Relaxed structures: ZrN

The outermost plane of Zr on both faces of a (10-10) film of ZrN was replaced by Mo, Hf or Ta. The film has 12 atoms in its cell. They relaxed, at the in-plane lattice that an earlier step gave it.

A (10-10) film of ZrN, about 8 Å thick, relaxed in r2SCAN:
12
Lattice="3.1635 0 0 0 5.4379 0 0 0 20.3035" pbc="T T F"
Zr 0 1.359 6.68
N 1.582 0.005 7.368
N 1.582 2.714 7.368
Zr 0 4.078 8.207
Zr 1.582 1.359 9.263
N 0 0 10.152
N 0 2.719 10.152
Zr 1.582 4.078 11.041
Zr 0 1.359 12.097
N 1.582 2.724 12.935
N 1.582 5.433 12.935
Zr 0 4.078 13.623

A (10-10) film of ZrN, about 8 Å thick, with Mo for the outermost Zr, spin-polarized, relaxed in PBEsol:
12
Lattice="3.1635 0 0 0 5.4379 0 0 0 19.8642" pbc="T T F"
Mo 0 1.359 6.714
N 1.582 0.053 7.2
N 1.582 2.666 7.2
Zr 0 4.078 7.919
Zr 1.582 1.359 9.101
N 0 0 9.932
N 0 2.719 9.932
Zr 1.582 4.078 10.764
Zr 0 1.359 11.945
N 1.582 2.772 12.664
N 1.582 5.385 12.664
Mo 0 4.078 13.15

A (10-10) film of ZrN, about 8 Å thick, with Mo for the outermost Zr, spin-polarized, relaxed in r2SCAN (doubtful):
12
Lattice="3.1635 0 0 0 5.4379 0 0 0 19.8642" pbc="T T F"
Mo 0 1.359 6.66
N 1.582 0.048 7.19
N 1.582 2.671 7.19
Zr 0 4.078 7.893
Zr 1.582 1.359 9.076
N 0 0 9.932
N 0 2.719 9.932
Zr 1.582 4.078 10.788
Zr 0 1.359 11.971
N 1.582 2.767 12.674
N 1.582 5.39 12.674
Mo 0 4.078 13.204

A (10-10) film of ZrN, about 8 Å thick, with Hf for the outermost Zr, relaxed in r2SCAN:
12
Lattice="3.1635 0 0 0 5.4379 0 0 0 19.8642" pbc="T T F"
Hf 0 1.359 6.492
N 1.582 0.011 7.124
N 1.582 2.708 7.124
Zr 0 4.078 7.977
Zr 1.582 1.359 9.052
N 0 0 9.932
N 0 2.719 9.932
Zr 1.582 4.078 10.812
Zr 0 1.359 11.887
N 1.582 2.729 12.74
N 1.582 5.427 12.74
Hf 0 4.078 13.373

A (10-10) film of ZrN, about 8 Å thick, with Ta for the outermost Zr, relaxed in PBEsol:
12
Lattice="3.1635 0 0 0 5.4379 0 0 0 19.8642" pbc="T T F"
Ta 0 1.359 6.628
N 1.582 0.044 7.134
N 1.582 2.675 7.134
Zr 0 4.078 7.968
Zr 1.582 1.359 9.109
N 0 0 9.932
N 0 2.719 9.932
Zr 1.582 4.078 10.755
Zr 0 1.359 11.896
N 1.582 2.763 12.73
N 1.582 5.394 12.73
Ta 0 4.078 13.236

A (10-10) film of ZrN, about 8 Å thick, with Ta for the outermost Zr, relaxed in r2SCAN:
12
Lattice="3.1635 0 0 0 5.4379 0 0 0 19.8642" pbc="T T F"
Ta 0 1.359 6.591
N 1.582 0.046 7.095
N 1.582 2.673 7.095
Zr 0 4.078 7.95
Zr 1.582 1.359 9.102
N 0 0 9.932
N 0 2.719 9.932
Zr 1.582 4.078 10.762
Zr 0 1.359 11.914
N 1.582 2.765 12.77
N 1.582 5.392 12.77
Ta 0 4.078 13.274
